Relaxed structures: Nb2PtCo3

A uniaxial stress strained Nb2PtCo3 along [1-100]. Positive strain is tensile. Indices refer to the conventional cell of the ordered crystal (R-3m). On the cubic axes of the simpler crystal in which Co and Pt aren't told apart, [1-100] is of the type <211>. The atoms and the rest of the lattice relaxed, so that the only stress is the imposed one.

Nb2PtCo3 (R-3m), -1% uniaxial strain along [1-100], relaxed in r2SCAN (VASP):
{"group": "C2/m", "cell": {"a": 8.185, "b": 4.787, "c": 4.931, "beta": 123.75}, "sites": [["Co", "2c", 0, 0, 0.5], ["Co", "4f", 0.25, 0.25, 0.5], ["Nb", "4i", 0.1161, 0.5, 0.851], ["Pt", "2a", 0, 0, 0]]}

Nb2PtCo3 (R-3m), -1% uniaxial strain along [1-100], relaxed in PBEsol (VASP):
{"group": "C2/m", "cell": {"a": 8.145, "b": 4.764, "c": 4.897, "beta": 123.83}, "sites": [["Co", "2c", 0, 0, 0.5], ["Co", "4f", 0.25, 0.25, 0.5], ["Nb", "4i", 0.1169, 0.5, 0.8529], ["Pt", "2a", 0, 0, 0]]}

Nb2PtCo3 (R-3m), +1% uniaxial strain along [1-100], relaxed in r2SCAN (VASP):
{"group": "C2/m", "cell": {"a": 8.351, "b": 4.76, "c": 4.928, "beta": 124.23}, "sites": [["Co", "2c", 0, 0, 0.5], ["Co", "4f", 0.25, 0.25, 0.5], ["Nb", "4i", 0.1188, 0.5, 0.8536], ["Pt", "2a", 0, 0, 0]]}

Nb2PtCo3 (R-3m), +1% uniaxial strain along [1-100], relaxed in PBEsol (VASP):
{"group": "C2/m", "cell": {"a": 8.31, "b": 4.737, "c": 4.895, "beta": 124.29}, "sites": [["Co", "2c", 0, 0, 0.5], ["Co", "4f", 0.25, 0.25, 0.5], ["Nb", "4i", 0.1192, 0.5, 0.8555], ["Pt", "2a", 0, 0, 0]]}

Nb2PtCo3 (R-3m), +2% uniaxial strain along [1-100], relaxed in r2SCAN (VASP):
{"group": "C2/m", "cell": {"a": 8.433, "b": 4.747, "c": 4.926, "beta": 124.45}, "sites": [["Co", "2c", 0, 0, 0.5], ["Co", "4f", 0.25, 0.25, 0.5], ["Nb", "4i", 0.1201, 0.5, 0.8551], ["Pt", "2a", 0, 0, 0]]}

Nb2PtCo3 (R-3m), +2% uniaxial strain along [1-100], relaxed in PBEsol (VASP):
{"group": "C2/m", "cell": {"a": 8.392, "b": 4.724, "c": 4.893, "beta": 124.51}, "sites": [["Co", "2c", 0, 0, 0.5], ["Co", "4f", 0.25, 0.25, 0.5], ["Nb", "4i", 0.1204, 0.5, 0.8569], ["Pt", "2a", 0, 0, 0]]}

Nb2PtCo3 (R-3m), +2% uniaxial strain along [1-100], other dimensions held, relaxed in r2SCAN (VASP):
{"group": "C2/m", "cell": {"a": 8.433, "b": 4.773, "c": 4.96, "beta": 124.52}, "sites": [["Co", "2c", 0, 0, 0.5], ["Co", "4f", 0.25, 0.25, 0.5], ["Nb", "4i", 0.119, 0.5, 0.8537], ["Pt", "2a", 0, 0, 0]]}

Nb2PtCo3 (R-3m), +2% uniaxial strain along [1-100], other dimensions held, relaxed in PBEsol (VASP):
{"group": "C2/m", "cell": {"a": 8.392, "b": 4.75, "c": 4.927, "beta": 124.59}, "sites": [["Co", "2c", 0, 0, 0.5], ["Co", "4f", 0.25, 0.25, 0.5], ["Nb", "4i", 0.1194, 0.5, 0.8557], ["Pt", "2a", 0, 0, 0]]}
